Relaxed structures: YErV2O8

Biaxial strain was applied to YErV2O8 in the (001) plane. Positive strain is tensile. The atoms and the rest of the lattice relaxed, so that the only stress is the imposed one.

YErV2O8 (I-4), -1.5% biaxial strain in the (001) plane, spin-polarized, relaxed in PBEsol (VASP):
{"group": "I-4", "cell": {"a": 4.93, "c": 11.235}, "sites": [["Er", "2b", 0, 0, 0.5], ["O", "8g", 0.1474, 0.7559, 0.3317], ["O", "8g", 0.149, 0.2555, 0.9185], ["V", "2a", 0, 0, 0], ["V", "2c", 0, 0.5, 0.25], ["Y", "2d", 0, 0.5, 0.75]]}

YErV2O8 (I-4), +1.5% biaxial strain in the (001) plane, spin-polarized, relaxed in PBEsol (VASP):
{"group": "I-4", "cell": {"a": 5.08, "c": 10.928}, "sites": [["Er", "2b", 0, 0, 0.5], ["O", "8g", 0.1441, 0.7533, 0.3323], ["O", "8g", 0.1456, 0.2527, 0.9179], ["V", "2a", 0, 0, 0], ["V", "2c", 0, 0.5, 0.25], ["Y", "2d", 0, 0.5, 0.75]]}

YErV2O8 (I-4), +3% biaxial strain in the (001) plane, spin-polarized, relaxed in PBEsol (VASP):
{"group": "I-4", "cell": {"a": 5.155, "c": 10.791}, "sites": [["Er", "2b", 0, 0, 0.5], ["O", "8g", 0.1411, 0.752, 0.3329], ["O", "8g", 0.1425, 0.2513, 0.9173], ["V", "2a", 0, 0, 0], ["V", "2c", 0, 0.5, 0.25], ["Y", "2d", 0, 0.5, 0.75]]}

YErV2O8 (I-4), +3% biaxial strain in the (001) plane, other dimensions held, spin-polarized, relaxed in PBEsol (VASP):
{"group": "I-4", "cell": {"a": 5.155, "c": 11.076}, "sites": [["Er", "2b", 0, 0, 0.5], ["O", "8g", 0.1394, 0.7529, 0.3313], ["O", "8g", 0.1406, 0.2523, 0.9187], ["V", "2a", 0, 0, 0], ["V", "2c", 0, 0.5, 0.25], ["Y", "2d", 0, 0.5, 0.75]]}
